Crystal record: NbZrVN3 (Fmm2)

This crystal was built from HfZrCrN3 (I4mm; itself made from HfN by substitution) by replacing Hf by Nb, then replacing Cr by V.

The DFT code relaxed the cell in PBE, with the DFT code's soft PAW datasets, plane waves to 420 eV, Gaussian smearing of 0.1 eV. That geometry also served for r2SCAN. A copy was also relaxed with the machine-learned potential MACE-MPA-0.

Computing times, on virtual CPUs of a shared Intel Xeon (Granite Rapids) server
Method | k-points | One run
PBE | 7×7×7 | 1.8 min on 6 CPUs
r2SCAN | 7×7×7 | 5 min on 2 CPUs
HSE06 | 4×4×4 | 10 min on 4 CPUs
MACE-MPA-0 | n/a | under 1 s on 1 CPU
One run is the wall time to compute the 12-atom cell from scratch, at fixed geometry with those k-points, plus any analysis of its bands, orbitals and charges, which differs between methods.

To within 0.02 Å, the relaxed crystal has the higher symmetry I4mm. A machine-learned potential finds that this structure, once disturbed, distorts and gains at least 21 meV per atom. In a test of crystals so near a higher symmetry, about one in twenty had stopped over 1 meV per atom short of its minimum. The density of states is a broadened average over interpolated bands, and can be 20% or more from the value at the Fermi level itself. Bulk NbZrVN3 was computed with one antiparallel order, which can lower its symmetry. At its relaxed geometry under PBE, the parallel order ends about 80 meV per magnetic atom higher, and no other order was tried.

Formation energy (eV/atom): PBE gives −1.184, MACE-MPA-0 gives −1.223
Volume per atom (Å³): PBE gives 10.84, MACE-MPA-0 gives 10.92
Bulk modulus (GPa): MACE-MPA-0 gives 275
Density of states within 0.4 eV of E_F (states/eV per atom): PBE gives 0.47, r2SCAN gives 0.30

It has no band gap in PBE, and the states at the Fermi level are mainly V d and Nb d.

At 0 K, MACE-MPA-0 finds it unstable, with imaginary vibration at the zone centre (down to 69i cm⁻¹).

{"space_group": "Fmm2 (No. 42)", "abc_angstrom": [4.423, 4.424, 13.293], "angles": [90, 90, 90], "sites": [["N", "4a", 0, 0, 0.8324], ["N", "4a", 0, 0, 0.1677], ["N", "4a", 0, 0, 0.4991], ["V", "4a", 0, 0, 0.3408], ["Zr", "4a", 0, 0, 0.673], ["Nb", "4a", 0, 0, 0.987]]}